Tetragonal ZrNbFe2Ir2Ga2 from first principles

This crystal was derived from HfTiFe2Ir2Ga2 (P-4m2) by replacing Hf by Zr, then replacing Ti by Nb.

How was it computed?
PBEsol: plane-wave DFT (GPAW), gave the structure
MACE-MPA-0: machine-learned potential, relaxed for itself

Computing times, on virtual CPUs of a shared Intel Xeon server
Method | k-points | One run
PBEsol (GPAW) | 8×8×6 | 2.5 min on 8 CPUs
r2SCAN (VASP) | 8×8×6 | not given
MACE-MPA-0 | n/a | under 1 s on 1 CPU
PBEsol+DMFT (w2dynamics) | 10×10×6 | not given
One run is the wall time to compute the 8-atom cell from scratch, at fixed geometry with those k-points, plus any analysis of its bands, orbitals and charges, which differs between methods. DMFT's k-points and times are for primitive cells, which can have fewer atoms, and one run covers its bands and all the iterations of its loop.

The density of states is a broadened average over interpolated bands, and can be 20% or more from the value at the Fermi level itself. The spins were started parallel, and another order may lie lower.

Where are the atoms?
The crystal is tetragonal (P-4m2). Its primitive cell in extended XYZ format, in Å:
8
Lattice="0 -4.2222 0 4.2222 0 0 0 0 6.4134" pbc="T T T"
Nb 2.111 -2.111 3.207
Fe 0 -2.111 1.684
Fe 2.111 0 4.73
Ga 2.111 -2.111 0
Ga 0 0 3.207
Zr 0 0 0
Ir 0 -2.111 4.763
Ir 2.111 0 1.65

What does the calculation predict?
Formation energy (eV/atom): PBEsol gives −0.469, MACE-MPA-0 gives −0.421
Spin moment per atom (μB): PBEsol gives 0.13
Volume per atom (Å³): PBEsol gives 14.29, MACE-MPA-0 gives 14.86
Bulk modulus (GPa): MACE-MPA-0 gives 182
Density of states at E_F (states/eV per atom): PBEsol gives 0.34

It has no band gap in PBEsol, and the states at the Fermi level are mainly Fe d and Ir d. Dynamical mean-field theory (PBEsol+DMFT in w2dynamics; U = 6.6 eV and J = 0.82 eV on Fe d; U = 3 eV and J = 0.48 eV on Nb d) describes the paramagnet at 600 K. Such results depend on U and J. The paramagnet is a Fermi liquid. It has a mass enhancement of 2.1 and unscreened d moments of up to 0.7 μB.

What is known of its stability?
At 0 K, MACE-MPA-0 finds no imaginary vibration in a supercell of 64 atoms.